Relaxed structures: WAlO4

The amount of Co in WAlO4 was varied, by putting it in place of one Al atom in cells of 48 and 24 atoms. In each cell the atoms and the lattice relaxed.

WAlO4 (C2/m), relaxed in vdW-DF2 (VASP):
{"group": "C2/m", "cell": {"a": 9.303, "b": 5.877, "c": 4.653, "beta": 92.29}, "sites": [["Al", "4i", 0.2397, 0, 0.51], ["O", "4i", 0.0981, 0, 0.7987], ["O", "4i", 0.115, 0.5, 0.7765], ["O", "8j", 0.1509, 0.254, 0.3027], ["W", "4g", 0, 0.2712, 0]]}

Co substituting for Al in WAlO4 (C2/m), 12.5% Co, relaxed in r2SCAN (our DFT code) (doubtful: the cells may differ in a second way, such as a distortion that only some of them made, so their differences needn't come from the stated change):
{"group": "C2/m", "cell": {"a": 9.15, "b": 11.389, "c": 9.149, "beta": 92.64}, "sites": [["Al", "2a", 0, 0, 0], ["Al", "2b", 0, 0.5, 0], ["Al", "2c", 0, 0, 0.5], ["Al", "4g", 0, 0.2499, 0], ["Al", "4h", 0, 0.2503, 0.5], ["Co", "2d", 0, 0.5, 0.5], ["O", "4i", 0.1382, 0.5, 0.8615], ["O", "4i", 0.1388, 0, 0.3617], ["O", "4i", 0.1394, 0, 0.8607], ["O", "4i", 0.1395, 0.5, 0.3605], ["O", "8j", 0.0989, 0.1253, 0.5992], ["O", "8j", 0.0991, 0.3744, 0.5992], ["O", "8j", 0.0992, 0.1248, 0.0992], ["O", "8j", 0.0992, 0.3747, 0.099], ["O", "8j", 0.1501, 0.25, 0.8497], ["O", "8j", 0.1503, 0.2501, 0.35], ["W", "8j", 0.2493, 0.3836, 0.2508], ["W", "8j", 0.2498, 0.3843, 0.7502]]}

Co substituting for Al in WAlO4 (C2/m), 12.5% Co, relaxed in PBEsol (our DFT code) (doubtful: the cells may differ in a second way, such as a distortion that only some of them made, so their differences needn't come from the stated change):
{"group": "C2/m", "cell": {"a": 9.155, "b": 11.378, "c": 9.154, "beta": 92.55}, "sites": [["Al", "2a", 0, 0, 0], ["Al", "2b", 0, 0.5, 0], ["Al", "2c", 0, 0, 0.5], ["Al", "4g", 0, 0.2498, 0], ["Al", "4h", 0, 0.2506, 0.5], ["Co", "2d", 0, 0.5, 0.5], ["O", "4i", 0.1386, 0.5, 0.8614], ["O", "4i", 0.139, 0, 0.3613], ["O", "4i", 0.1395, 0.5, 0.3606], ["O", "4i", 0.1401, 0, 0.86], ["O", "8j", 0.0989, 0.3754, 0.5991], ["O", "8j", 0.0991, 0.1256, 0.5992], ["O", "8j", 0.0992, 0.3745, 0.0993], ["O", "8j", 0.0993, 0.1247, 0.0994], ["O", "8j", 0.15, 0.2499, 0.8495], ["O", "8j", 0.1502, 0.2501, 0.3504], ["W", "8j", 0.2489, 0.3832, 0.2512], ["W", "8j", 0.2496, 0.3841, 0.7501]]}

Co substituting for Al in WAlO4 (C2/m), 12.5% Co, relaxed in vdW-DF2 (VASP) (doubtful: the cells may differ in a second way, such as a distortion that only some of them made, so their differences needn't come from the stated change):
{"group": "C2/m", "cell": {"a": 9.344, "b": 11.722, "c": 9.342, "beta": 92.64}, "sites": [["Al", "2a", 0, 0, 0], ["Al", "2b", 0, 0.5, 0], ["Al", "2c", 0, 0, 0.5], ["Al", "4g", 0, 0.2501, 0], ["Al", "4h", 0, 0.2499, 0.5], ["Co", "2d", 0, 0.5, 0.5], ["O", "4i", 0.1378, 0.5, 0.8615], ["O", "4i", 0.1388, 0, 0.362], ["O", "4i", 0.139, 0, 0.8611], ["O", "4i", 0.1412, 0.5, 0.359], ["O", "8j", 0.0981, 0.1252, 0.5988], ["O", "8j", 0.0987, 0.1248, 0.0987], ["O", "8j", 0.0988, 0.3748, 0.0982], ["O", "8j", 0.0991, 0.3726, 0.5992], ["O", "8j", 0.1497, 0.2501, 0.8505], ["O", "8j", 0.1501, 0.2503, 0.3497], ["W", "8j", 0.2498, 0.384, 0.7503], ["W", "8j", 0.2498, 0.3828, 0.2502]]}

Co substituting for Al in WAlO4 (C2/m), 12.5% Co, relaxed in r2SCAN+rVV10 (our DFT code) (doubtful: the cells may differ in a second way, such as a distortion that only some of them made, so their differences needn't come from the stated change):
{"group": "C2/m", "cell": {"a": 9.129, "b": 11.373, "c": 9.128, "beta": 92.58}, "sites": [["Al", "2a", 0, 0, 0], ["Al", "2b", 0, 0.5, 0], ["Al", "2c", 0, 0, 0.5], ["Al", "4g", 0, 0.25, 0], ["Al", "4h", 0, 0.2503, 0.5], ["Co", "2d", 0, 0.5, 0.5], ["O", "4i", 0.138, 0.5, 0.8615], ["O", "4i", 0.1387, 0, 0.3619], ["O", "4i", 0.1392, 0, 0.8609], ["O", "4i", 0.1394, 0.5, 0.3607], ["O", "8j", 0.0988, 0.1253, 0.5992], ["O", "8j", 0.099, 0.3745, 0.5992], ["O", "8j", 0.0992, 0.1248, 0.0992], ["O", "8j", 0.0992, 0.3747, 0.099], ["O", "8j", 0.1497, 0.25, 0.85], ["O", "8j", 0.15, 0.2501, 0.3504], ["W", "8j", 0.2493, 0.3836, 0.2508], ["W", "8j", 0.2498, 0.3843, 0.7502]]}

Co substituting for Al in WAlO4 (C2/m), 12.5% Co, relaxed in HSE06 (our DFT code) (doubtful: the cells may differ in a second way, such as a distortion that only some of them made, so their differences needn't come from the stated change):
{"group": "C2/m", "cell": {"a": 9.136, "b": 11.36, "c": 9.136, "beta": 92.72}, "sites": [["Al", "2a", 0, 0, 0], ["Al", "2b", 0, 0.5, 0], ["Al", "2c", 0, 0, 0.5], ["Al", "4g", 0, 0.2499, 0], ["Al", "4h", 0, 0.2504, 0.5], ["Co", "2d", 0, 0.5, 0.5], ["O", "4i", 0.1388, 0.5, 0.8609], ["O", "4i", 0.1392, 0, 0.3611], ["O", "4i", 0.1397, 0, 0.8603], ["O", "4i", 0.1397, 0.5, 0.3604], ["O", "8j", 0.0992, 0.1252, 0.5993], ["O", "8j", 0.0993, 0.3747, 0.5992], ["O", "8j", 0.0994, 0.1247, 0.0994], ["O", "8j", 0.0994, 0.3749, 0.0992], ["O", "8j", 0.1509, 0.25, 0.8488], ["O", "8j", 0.1511, 0.25, 0.3492], ["W", "8j", 0.2494, 0.384, 0.2507], ["W", "8j", 0.2498, 0.3844, 0.7501]]}

Co substituting for Al in WAlO4 (C2/m), 25% Co, spin-polarized, relaxed in r2SCAN (our DFT code):
24
Lattice="0 -5.7804 0 -4.3985 2.8902 -4.5684 4.7648 2.8902 -4.5682" pbc="T T T"
O -0.618 0 -8.105
Al -2.031 0 -6.801
Co 2.501 0 -6.768
O -1.147 -1.469 -5.946
O -1.147 1.469 -5.946
O 1.225 2.89 -5.579
O -3.346 2.89 -5.54
O 1.066 0 -5.413
W 0.179 -1.553 -4.567
W -4.394 -1.498 -4.57
W -4.394 1.498 -4.57
W 0.179 1.553 -4.567
O -0.752 0 -3.678
O 3.745 0 -3.679
O -0.838 -2.89 -3.556
O 1.514 -1.467 -3.193
O -3.095 -1.355 -3.227
O -3.095 1.355 -3.227
O 1.514 1.467 -3.193
Al -2.137 0 -2.358
Al 2.396 0 -2.345
O -1.291 -4.442 -1.354
O -1.291 -1.339 -1.354
O 0.958 -2.89 -0.966

Co substituting for Al in WAlO4 (C2/m), 25% Co, spin-polarized, relaxed in vdW-DF2 (VASP) (doubtful):
24
Lattice="0 -5.8877 0 -4.4763 2.9439 -4.6542 4.8432 2.9439 -4.6484" pbc="T T T"
O -0.707 0 -8.221
Al -2.106 0 -6.882
Co 2.578 0 -6.926
O -1.175 -1.495 -6.053
O -1.175 1.495 -6.053
O 1.25 2.944 -5.701
O -3.509 0 -5.569
O 1.126 0 -5.541
W 4.838 -1.598 -4.652
W 4.838 1.598 -4.652
W 0.183 -1.576 -4.65
W 0.183 1.576 -4.65
O -0.788 0 -3.735
O 3.866 0 -3.739
O -0.87 -2.944 -3.611
O -3.118 -1.462 -3.257
O -3.118 1.462 -3.257
O 1.54 -1.494 -3.242
O 1.54 1.494 -3.242
Al -2.201 0 -2.412
Al 2.473 0 -2.416
O -1.349 -4.468 -1.404
O -1.349 -1.419 -1.404
O 1.09 0 -1.06

Co substituting for Al in WAlO4 (C2/m), 25% Co, spin-polarized, relaxed in r2SCAN+rVV10 (our DFT code):
24
Lattice="0 -5.7702 0 -4.3901 2.8851 -4.5596 4.7489 2.8851 -4.5529" pbc="T T T"
O -0.624 0 -8.082
Al -2.028 0 -6.786
Co 2.489 0 -6.748
O -1.148 -1.465 -5.931
O -1.148 1.465 -5.931
O 1.221 2.885 -5.567
O -3.338 2.885 -5.53
O 1.064 0 -5.402
W 0.175 -1.551 -4.554
W -4.386 -1.494 -4.562
W -4.386 1.494 -4.562
W 0.175 1.551 -4.554
O -0.755 0 -3.666
O 3.73 0 -3.663
O -0.843 -2.885 -3.543
O 1.508 -1.464 -3.183
O -3.088 -1.354 -3.22
O -3.088 1.354 -3.22
O 1.508 1.464 -3.183
Al -2.134 0 -2.353
Al 2.387 0 -2.336
O -1.29 -4.432 -1.353
O -1.29 -1.338 -1.353
O 0.958 -2.885 -0.966
